Relaxed structures: InGaAl2N4

A uniaxial stress strained InGaAl2N4 along [100]. Positive strain is tensile. The atoms and the rest of the lattice relaxed, so that the only stress is the imposed one.

InGaAl2N4 (I-4), relaxed in LDA (our DFT code):
{"group": "I-4", "cell": {"a": 4.524, "c": 8.98}, "sites": [["Al", "2a", 0, 0, 0], ["Al", "2c", 0, 0.5, 0.25], ["Ga", "2b", 0, 0, 0.5], ["In", "2d", 0, 0.5, 0.75], ["N", "8g", 0.2212, 0.2673, 0.1176]]}

InGaAl2N4 (I-4), relaxed in optB86b-vdW (VASP):
{"group": "I-4", "cell": {"a": 4.586, "c": 9.085}, "sites": [["Al", "2a", 0, 0, 0], ["Al", "2c", 0, 0.5, 0.25], ["Ga", "2b", 0, 0, 0.5], ["In", "2d", 0, 0.5, 0.75], ["N", "8g", 0.2192, 0.2672, 0.1176]]}

InGaAl2N4 (I-4), relaxed in r2SCAN+D3(BJ)-ATM (our DFT code):
{"group": "I-4", "cell": {"a": 4.557, "c": 9.018}, "sites": [["Al", "2a", 0, 0, 0], ["Al", "2c", 0, 0.5, 0.25], ["Ga", "2b", 0, 0, 0.5], ["In", "2d", 0, 0.5, 0.75], ["N", "8g", 0.2198, 0.2673, 0.1176]]}

InGaAl2N4 (I-4), -2.4% uniaxial strain along [100], relaxed in LDA (our DFT code):
{"group": "C2", "cell": {"a": 6.35, "b": 9.064, "c": 4.415, "beta": 134.05}, "sites": [["Al", "2a", 0, 0.0001, 0], ["Al", "2b", 0, 0.25, 0.5], ["Ga", "2a", 0, 0.4999, 0], ["In", "2b", 0, 0.75, 0.5], ["N", "4c", 0.2218, 0.1177, 0.4896], ["N", "4c", 0.2331, 0.3823, 0.9532]]}

InGaAl2N4 (I-4), -2.4% uniaxial strain along [100], relaxed in r2SCAN+D3(BJ)-ATM (our DFT code):
{"group": "C2", "cell": {"a": 6.395, "b": 9.103, "c": 4.448, "beta": 134.06}, "sites": [["Al", "2a", 0, 0.9999, 0], ["Al", "2b", 0, 0.7499, 0.5], ["Ga", "2a", 0, 0.5001, 0], ["In", "2b", 0, 0.2501, 0.5], ["N", "4c", 0.2205, 0.8823, 0.9527], ["N", "4c", 0.2331, 0.6177, 0.5142]]}

InGaAl2N4 (I-4), -1.2% uniaxial strain along [100], relaxed in LDA (our DFT code):
{"group": "C2", "cell": {"a": 6.373, "b": 9.022, "c": 4.469, "beta": 134.53}, "sites": [["Al", "2a", 0, 0, 0], ["Al", "2b", 0, 0.75, 0.5], ["Ga", "2a", 0, 0.5001, 0], ["In", "2b", 0, 0.25, 0.5], ["N", "4c", 0.2215, 0.8823, 0.9539], ["N", "4c", 0.2329, 0.6176, 0.5122]]}

InGaAl2N4 (I-4), -1.2% uniaxial strain along [100], relaxed in r2SCAN+D3(BJ)-ATM (our DFT code):
{"group": "C2", "cell": {"a": 6.419, "b": 9.06, "c": 4.502, "beta": 134.54}, "sites": [["Al", "2a", 0, 0.9999, 0], ["Al", "2b", 0, 0.75, 0.5], ["Ga", "2a", 0, 0.5001, 0], ["In", "2b", 0, 0.25, 0.5], ["N", "4c", 0.2201, 0.8823, 0.9526], ["N", "4c", 0.2329, 0.6177, 0.5136]]}

InGaAl2N4 (I-4), +1.2% uniaxial strain along [100], relaxed in LDA (our DFT code):
{"group": "C2", "cell": {"a": 6.423, "b": 8.94, "c": 4.505, "beta": 134.54}, "sites": [["Al", "2a", 0, 0, 0], ["Al", "2b", 0, 0.75, 0.5], ["Ga", "2a", 0, 0.5001, 0], ["In", "2b", 0, 0.25, 0.5], ["N", "4c", 0.2216, 0.8824, 0.489], ["N", "4c", 0.2329, 0.6176, 0.9538]]}

InGaAl2N4 (I-4), +1.2% uniaxial strain along [100], relaxed in r2SCAN+D3(BJ)-ATM (our DFT code):
{"group": "C2", "cell": {"a": 6.47, "b": 8.977, "c": 4.539, "beta": 134.54}, "sites": [["Al", "2a", 0, 0, 0], ["Al", "2b", 0, 0.75, 0.5], ["Ga", "2a", 0, 0.5001, 0], ["In", "2b", 0, 0.25, 0.5], ["N", "4c", 0.2202, 0.8824, 0.4876], ["N", "4c", 0.233, 0.6176, 0.9525]]}

InGaAl2N4 (I-4), +2.4% uniaxial strain along [100], relaxed in LDA (our DFT code):
{"group": "C2", "cell": {"a": 6.449, "b": 8.9, "c": 4.487, "beta": 134.08}, "sites": [["Al", "2a", 0, 0.9999, 0], ["Al", "2b", 0, 0.7499, 0.5], ["Ga", "2a", 0, 0.5001, 0], ["In", "2b", 0, 0.2501, 0.5], ["N", "4c", 0.222, 0.8825, 0.4896], ["N", "4c", 0.2331, 0.6175, 0.9537]]}

InGaAl2N4 (I-4), +2.4% uniaxial strain along [100], relaxed in optB86b-vdW (VASP):
{"group": "C2", "cell": {"a": 6.538, "b": 9.005, "c": 4.55, "beta": 134.1}, "sites": [["Al", "2a", 0, 0.9999, 0], ["Al", "2b", 0, 0.7499, 0.5], ["Ga", "2a", 0, 0.5001, 0], ["In", "2b", 0, 0.2501, 0.5], ["N", "4c", 0.22, 0.8824, 0.4875], ["N", "4c", 0.2332, 0.6175, 0.9518]]}

InGaAl2N4 (I-4), +2.4% uniaxial strain along [100], relaxed in r2SCAN+D3(BJ)-ATM (our DFT code):
{"group": "C2", "cell": {"a": 6.497, "b": 8.938, "c": 4.521, "beta": 134.1}, "sites": [["Al", "2a", 0, 0.9999, 0], ["Al", "2b", 0, 0.7499, 0.5], ["Ga", "2a", 0, 0.5001, 0], ["In", "2b", 0, 0.2501, 0.5], ["N", "4c", 0.2206, 0.8824, 0.4882], ["N", "4c", 0.2332, 0.6175, 0.9524]]}

InGaAl2N4 (I-4), +2.4% uniaxial strain along [100], other dimensions held, relaxed in LDA (our DFT code):
{"group": "C2", "cell": {"a": 6.475, "b": 8.98, "c": 4.524, "beta": 134.32}, "sites": [["Al", "2a", 0, 0, 0], ["Al", "2b", 0, 0.75, 0.5], ["Ga", "2a", 0, 0.5001, 0], ["In", "2b", 0, 0.25, 0.5], ["N", "4c", 0.2219, 0.8823, 0.4893], ["N", "4c", 0.2331, 0.6176, 0.954]]}

InGaAl2N4 (I-4), +2.4% uniaxial strain along [100], other dimensions held, relaxed in r2SCAN+D3(BJ)-ATM (our DFT code):
{"group": "C2", "cell": {"a": 6.522, "b": 9.019, "c": 4.557, "beta": 134.32}, "sites": [["Al", "2a", 0, 0.9999, 0], ["Al", "2b", 0, 0.7499, 0.5], ["Ga", "2a", 0, 0.5001, 0], ["In", "2b", 0, 0.2501, 0.5], ["N", "4c", 0.2204, 0.8823, 0.4878], ["N", "4c", 0.2332, 0.6177, 0.9527]]}
